Trigonal MgGeO3 from first principles

MgGeO3 was modelled from MgGeO3 (R-3) by rearranging the Mg and Ge atoms into a pattern of space group R3.

HSE06: hybrid DFT (VASP), gave the structure
r2SCAN: meta-GGA DFT (VASP), relaxed for itself
SevenNet-0: machine-learned potential, relaxed for itself

Computing times, on virtual CPUs of a shared Intel Xeon server
Method | k-points | One run
HSE06 (VASP) | 3×3×3 | 13 min on 16 CPUs
r2SCAN (VASP) | 5×5×5 | 3.9 min on 6 CPUs
MGGAC (VASP) | 5×5×5 | 9.3 min on 2 CPUs
SevenNet-0 | n/a | 1.2 s on 1 CPU
One run is the wall time to compute the 20-atom cell from scratch, at fixed geometry with those k-points, plus any analysis of its bands, orbitals and charges, which differs between methods. Semilocal runs correct the energies, forces and stresses of HSE06 (VASP) for a coarse k-mesh, and a single run's time leaves them out.

The HSE06 k-mesh is coarse, which can put its gap about 0.05 eV off.

Trigonal, R3 (No. 146, hexagonal axes), with a = 4.976 Å, c = 26.491 Å
O 9b (0.3506, 0.3003, 0.2102), 9b (0.6611, 0.0002, 0.0417), 9b (0.0187, 0.3800, 0.2925), 9b (0.0112, 0.2874, 0.1254)
Mg 3a (0, 0, 0.4270), 3a (0, 0, 0.5699), 3a (0, 0, 0.3214), 3a (0, 0, 0.8200)
Ge 3a (0, 0, 0.9259), 3a (0, 0, 0.0757), 3a (0, 0, 0.1768), 3a (0, 0, 0.6739)

Property | HSE06 | r2SCAN | SevenNet-0
Band gap (eV) | 4.68 | 3.46 | n/a
Formation energy (eV/atom) | −2.176 | −2.323 | −2.084
Volume per atom (Å³) | 9.47 | 9.51 | 9.92
Bulk modulus (GPa) | n/a | n/a | 169
Harmonic-mean electron mass (m_e) | n/a | 0.336 | n/a

In HSE06 the gap is indirect; the conduction edge is mainly Ge s and O s. The force field rigid-ion Morse disagrees on the bulk modulus, giving 217 GPa.

A sample of this composition has been made, with a cell that fits R-3 (Hunt et al., 2020).

At 0 K, SevenNet-0 finds no imaginary vibration in a supercell of 80 atoms. In HSE06 another ordering, of space group R-3, lies 78 meV/atom lower.